Relaxed structures: VW2Ge3Si3

Biaxial strain was applied to VW2Ge3Si3 in the (001) plane. Positive strain is tensile. Indices refer to the conventional cell of the ordered crystal (Cm). The atoms and the rest of the lattice relaxed, so that the only stress is the imposed one.

VW2Ge3Si3 (Cm), -1.5% biaxial strain in the (001) plane, relaxed in PBEsol:
{"group": "Cm", "cell": {"a": 12.357, "b": 3.186, "c": 7.961, "beta": 128.89}, "sites": [["Ge", "2a", 0.167, 0.5, 0.3315], ["Ge", "2a", 0.1699, 0.5, 0.0043], ["Ge", "2a", 0.337, 0, 0.6688], ["Si", "2a", 0.3365, 0, 0.0053], ["Si", "2a", 0.4939, 0.5, 0.3339], ["Si", "2a", 0.4973, 0.5, 0.654], ["V", "2a", 0.3363, 0, 0.3345], ["W", "2a", 0.165, 0.5, 0.6671], ["W", "2a", 0.4971, 0.5, 0.0006]]}

VW2Ge3Si3 (Cm), -3% biaxial strain in the (001) plane, relaxed in PBEsol:
{"group": "Cm", "cell": {"a": 12.168, "b": 3.137, "c": 7.94, "beta": 128.25}, "sites": [["Ge", "2a", 0.1626, 0.5, 0.331], ["Ge", "2a", 0.3299, 0, 0.9959], ["Ge", "2a", 0.3327, 0, 0.6682], ["Si", "2a", 0.0034, 0, 0.3466], ["Si", "2a", 0.0062, 0, 0.6664], ["Si", "2a", 0.1637, 0.5, 0.9942], ["V", "2a", 0.164, 0.5, 0.6656], ["W", "2a", 0.0027, 0, 0.9992], ["W", "2a", 0.3349, 0, 0.3329]]}

VW2Ge3Si3 (Cm), -4.5% biaxial strain in the (001) plane, relaxed in PBEsol:
{"group": "Cm", "cell": {"a": 11.98, "b": 3.089, "c": 7.921, "beta": 127.57}, "sites": [["Ge", "2a", 0.1622, 0.5, 0.3306], ["Ge", "2a", 0.3296, 0, 0.996], ["Ge", "2a", 0.3325, 0, 0.6679], ["Si", "2a", 0.0041, 0, 0.3475], ["Si", "2a", 0.0063, 0, 0.6667], ["Si", "2a", 0.164, 0.5, 0.9937], ["V", "2a", 0.1642, 0.5, 0.6657], ["W", "2a", 0.0025, 0, 0.9992], ["W", "2a", 0.3347, 0, 0.3328]]}

VW2Ge3Si3 (Cm), -4.5% biaxial strain in the (001) plane, other dimensions held, relaxed in PBEsol:
{"group": "Cm", "cell": {"a": 11.98, "b": 3.089, "c": 7.838, "beta": 128.19}, "sites": [["Ge", "2a", 0.1627, 0.5, 0.332], ["Ge", "2a", 0.3294, 0, 0.9957], ["Ge", "2a", 0.3324, 0, 0.6676], ["Si", "2a", 0.0038, 0, 0.3464], ["Si", "2a", 0.0064, 0, 0.667], ["Si", "2a", 0.1639, 0.5, 0.9934], ["V", "2a", 0.1641, 0.5, 0.6657], ["W", "2a", 0.0025, 0, 0.9994], ["W", "2a", 0.3347, 0, 0.3329]]}
